Relaxed structures: LaScTiBiO6

In LaScTiBiO6, every Ti atom was replaced by Al, Y or In. Each began in the structure of LaScTiBiO6, and the atoms and the lattice relaxed within its symmetry.

LaScAlBiO6 (Pm), held on the lattice of LaScTiBiO6, relaxed in PBEsol (Quantum ESPRESSO):
{"group": "Pm", "cell": {"a": 5.183, "b": 3.512, "c": 7.703, "beta": 90.2}, "sites": [["Al", "1a", 0.5298, 0, 0.2538], ["Bi", "1b", 0.0992, 0.5, 0.0377], ["La", "1b", 0.9789, 0.5, 0.5059], ["O", "1a", 0.1664, 0, 0.6811], ["O", "1a", 0.1688, 0, 0.2859], ["O", "1a", 0.3973, 0, 0.0083], ["O", "1a", 0.6484, 0, 0.4825], ["O", "1b", 0.6685, 0.5, 0.218], ["O", "1b", 0.7225, 0.5, 0.7822], ["Sc", "1a", 0.5362, 0, 0.7446]]}
